Relaxed structures: Mg3Sn

The outermost plane of Mg on both faces of a (0001) film of Mg3Sn was replaced by Zn, Ag or Cd. The film has 16 atoms in its cell. They relaxed, at the in-plane lattice that an earlier step gave it.

A (0001) film of Mg3Sn, about 10 Å thick, relaxed in PBEsol:
16
Lattice="6.2871 0 0 -3.1435 5.4448 0 0 0 20.7473" pbc="T T F"
Mg 0 1.837 6.47
Mg -1.553 4.526 6.47
Mg 1.553 4.526 6.47
Sn 3.144 1.815 6.586
Mg 1.565 0.903 9.078
Mg 4.722 0.903 9.078
Sn 0 3.63 9.122
Mg 3.144 3.638 9.078
Sn 3.144 1.815 11.625
Mg 0 1.807 11.67
Mg -1.579 4.541 11.67
Mg 1.579 4.541 11.67
Sn 0 3.63 14.161
Mg 1.591 0.918 14.278
Mg 4.696 0.918 14.278
Mg 3.144 3.608 14.278

A (0001) film of Mg3Sn, about 10 Å thick, with Zn for the outermost Mg, relaxed in PBEsol:
16
Lattice="6.2871 0 0 -3.1435 5.4448 0 0 0 20.8081" pbc="T T F"
Sn 3.144 1.815 6.494
Zn 0 2.074 6.8
Zn -1.348 4.408 6.8
Zn 1.348 4.408 6.8
Mg 1.548 0.894 8.97
Mg 4.739 0.894 8.97
Mg 3.144 3.657 8.97
Sn 0 3.63 9.386
Sn 3.144 1.815 11.422
Mg 0 1.788 11.838
Mg -1.595 4.551 11.838
Mg 1.595 4.551 11.838
Zn 1.796 1.037 14.008
Zn 4.491 1.037 14.008
Zn 3.144 3.371 14.008
Sn 0 3.63 14.314

A (0001) film of Mg3Sn, about 10 Å thick, with Ag for the outermost Mg, relaxed in PBEsol:
16
Lattice="6.2871 0 0 -3.1435 5.4448 0 0 0 20.8081" pbc="T T F"
Sn 3.144 1.815 6.649
Ag 0 1.679 6.911
Ag -1.689 4.605 6.911
Ag 1.689 4.605 6.911
Mg 1.586 0.916 9.127
Mg 4.701 0.916 9.127
Sn 0 3.63 9.113
Mg 3.144 3.613 9.127
Mg 0 1.832 11.681
Sn 3.144 1.815 11.695
Mg -1.557 4.529 11.681
Mg 1.557 4.529 11.681
Ag 1.454 0.84 13.897
Ag 4.833 0.84 13.897
Ag 3.144 3.765 13.897
Sn 0 3.63 14.159

A (0001) film of Mg3Sn, about 10 Å thick, with Cd for the outermost Mg, relaxed in PBEsol:
16
Lattice="6.2871 0 0 -3.1435 5.4448 0 0 0 20.8081" pbc="T T F"
Cd 0 1.836 6.489
Sn 3.144 1.815 6.546
Cd -1.553 4.527 6.489
Cd 1.553 4.527 6.489
Mg 1.564 0.903 9.06
Mg 4.723 0.903 9.06
Mg 3.144 3.639 9.06
Sn 0 3.63 9.237
Sn 3.144 1.815 11.571
Mg 0 1.806 11.749
Mg -1.58 4.542 11.749
Mg 1.58 4.542 11.749
Cd 1.59 0.918 14.319
Cd 4.697 0.918 14.319
Sn 0 3.63 14.262
Cd 3.144 3.608 14.319
